Relaxed structures: WMoSSe3

In WMoSSe3, one Mo atom in 6 was replaced by Al, Cr or Sb. All runs used one cell of 36 atoms, in which the atoms and the lattice relaxed.

WMoSSe3 (P-6m2), relaxed in r2SCAN+rVV10:
{"group": "P-6m2", "cell": {"a": 3.267, "c": 25.953}, "sites": [["Mo", "2i", "2/3", "1/3", 0.2542], ["S", "2i", "2/3", "1/3", 0.441], ["Se", "2h", "1/3", "2/3", 0.1898], ["Se", "2h", "1/3", "2/3", 0.3185], ["Se", "2i", "2/3", "1/3", 0.0646], ["W", "1c", "1/3", "2/3", 0], ["W", "1d", "1/3", "2/3", 0.5]]}

Al substituting for Mo in WMoSSe3 (P-6m2), 1 in 6, relaxed in r2SCAN+rVV10:
{"group": "P31m", "cell": {"a": 5.681, "c": 25.947}, "sites": [["Al", "1a", 0, 0, 0.7459], ["Mo", "1a", 0, 0, 0.2541], ["Mo", "2b", "1/3", "2/3", 0.2541], ["Mo", "2b", "1/3", "2/3", 0.746], ["S", "1a", 0, 0, 0.4403], ["S", "1a", 0, 0, 0.558], ["S", "2b", "1/3", "2/3", 0.4403], ["S", "2b", "1/3", "2/3", 0.5581], ["Se", "1a", 0, 0, 0.0652], ["Se", "1a", 0, 0, 0.9363], ["Se", "2b", "1/3", "2/3", 0.0652], ["Se", "2b", "1/3", "2/3", 0.9363], ["Se", "3c", 0, 0.6602, 0.6812], ["Se", "3c", 0, 0.6604, 0.8107], ["Se", "3c", 0, 0.6667, 0.1899], ["Se", "3c", 0, 0.6667, 0.3183], ["W", "3c", 0, 0.6665, 0.0008], ["W", "3c", 0, 0.6666, 0.4992]]}

Al substituting for Mo in WMoSSe3 (P-6m2), 1 in 6, relaxed in rVV10:
{"group": "P31m", "cell": {"a": 5.767, "c": 25.987}, "sites": [["Al", "1a", 0, 0, 0.7452], ["Mo", "1a", 0, 0, 0.2545], ["Mo", "2b", "1/3", "2/3", 0.2544], ["Mo", "2b", "1/3", "2/3", 0.7456], ["S", "1a", 0, 0, 0.4397], ["S", "1a", 0, 0, 0.5587], ["S", "2b", "1/3", "2/3", 0.4397], ["S", "2b", "1/3", "2/3", 0.5588], ["Se", "1a", 0, 0, 0.0664], ["Se", "1a", 0, 0, 0.9352], ["Se", "2b", "1/3", "2/3", 0.0664], ["Se", "2b", "1/3", "2/3", 0.9351], ["Se", "3c", 0, 0.6604, 0.6797], ["Se", "3c", 0, 0.661, 0.8114], ["Se", "3c", 0, 0.6667, 0.3197], ["Se", "3c", 0, 0.6667, 0.1892], ["W", "3c", 0, 0.6664, 0.0008], ["W", "3c", 0, 0.6666, 0.4992]]}

Cr substituting for Mo in WMoSSe3 (P-6m2), 1 in 6, relaxed in r2SCAN+rVV10:
{"group": "P31m", "cell": {"a": 5.644, "c": 25.915}, "sites": [["Cr", "1a", 0, 0, 0.7458], ["Mo", "1a", 0, 0, 0.2542], ["Mo", "2b", "1/3", "2/3", 0.2542], ["Mo", "2b", "1/3", "2/3", 0.7458], ["S", "1a", 0, 0, 0.4415], ["S", "1a", 0, 0, 0.5598], ["S", "2b", "1/3", "2/3", 0.4415], ["S", "2b", "1/3", "2/3", 0.5599], ["Se", "1a", 0, 0, 0.0641], ["Se", "1a", 0, 0, 0.9346], ["Se", "2b", "1/3", "2/3", 0.0642], ["Se", "2b", "1/3", "2/3", 0.9344], ["Se", "3c", 0, 0.6667, 0.3188], ["Se", "3c", 0, 0.6667, 0.1896], ["Se", "3c", 0, 0.6781, 0.683], ["Se", "3c", 0, 0.6782, 0.8086], ["W", "3c", 0, 0.6666, 0.9993], ["W", "3c", 0, 0.6666, 0.5007]]}

Cr substituting for Mo in WMoSSe3 (P-6m2), 1 in 6, relaxed in rVV10:
{"group": "P31m", "cell": {"a": 5.73, "c": 25.951}, "sites": [["Cr", "1a", 0, 0, 0.7455], ["Mo", "1a", 0, 0, 0.2545], ["Mo", "2b", "1/3", "2/3", 0.2545], ["Mo", "2b", "1/3", "2/3", 0.7455], ["S", "1a", 0, 0, 0.4408], ["S", "1a", 0, 0, 0.5605], ["S", "2b", "1/3", "2/3", 0.4408], ["S", "2b", "1/3", "2/3", 0.5606], ["Se", "1a", 0, 0, 0.0653], ["Se", "1a", 0, 0, 0.9334], ["Se", "2b", "1/3", "2/3", 0.0653], ["Se", "2b", "1/3", "2/3", 0.9332], ["Se", "3c", 0, 0.6667, 0.3202], ["Se", "3c", 0, 0.6667, 0.1889], ["Se", "3c", 0, 0.6778, 0.8093], ["Se", "3c", 0, 0.6778, 0.6816], ["W", "3c", 0, 0.6664, 0.9993], ["W", "3c", 0, 0.6666, 0.5007]]}

Sb substituting for Mo in WMoSSe3 (P-6m2), 1 in 6, spin-polarized, relaxed in r2SCAN+rVV10:
{"group": "P31m", "cell": {"a": 5.724, "c": 25.909}, "sites": [["Mo", "1a", 0, 0, 0.2541], ["Mo", "2b", "1/3", "2/3", 0.2541], ["Mo", "2b", "1/3", "2/3", 0.7461], ["S", "1a", 0, 0, 0.4403], ["S", "1a", 0, 0, 0.5578], ["S", "2b", "1/3", "2/3", 0.4403], ["S", "2b", "1/3", "2/3", 0.5576], ["Sb", "1a", 0, 0, 0.7458], ["Se", "1a", 0, 0, 0.0652], ["Se", "1a", 0, 0, 0.9366], ["Se", "2b", "1/3", "2/3", 0.0652], ["Se", "2b", "1/3", "2/3", 0.9368], ["Se", "3c", 0, 0.6375, 0.6791], ["Se", "3c", 0, 0.6379, 0.8129], ["Se", "3c", 0, 0.6667, 0.318], ["Se", "3c", 0, "2/3", 0.1901], ["W", "3c", 0, 0.6668, 0.0009], ["W", "3c", 0, 0.6668, 0.499]]}

Sb substituting for Mo in WMoSSe3 (P-6m2), 1 in 6, spin-polarized, relaxed in rVV10:
{"group": "P31m", "cell": {"a": 5.819, "c": 25.942}, "sites": [["Mo", "1a", 0, 0, 0.2544], ["Mo", "2b", "1/3", "2/3", 0.2544], ["Mo", "2b", "1/3", "2/3", 0.7458], ["S", "1a", 0, 0, 0.4395], ["S", "1a", 0, 0, 0.5583], ["S", "2b", "1/3", "2/3", 0.4395], ["S", "2b", "1/3", "2/3", 0.558], ["Sb", "1a", 0, 0, 0.7453], ["Se", "1a", 0, 0, 0.0665], ["Se", "1a", 0, 0, 0.9357], ["Se", "2b", "1/3", "2/3", 0.0665], ["Se", "2b", "1/3", "2/3", 0.936], ["Se", "3c", 0, 0.6328, 0.6774], ["Se", "3c", 0, 0.6339, 0.8139], ["Se", "3c", 0, 0.6667, 0.3194], ["Se", "3c", 0, 0.6667, 0.1894], ["W", "3c", 0, 0.6668, 0.4988], ["W", "3c", 0, 0.6668, 0.0011]]}
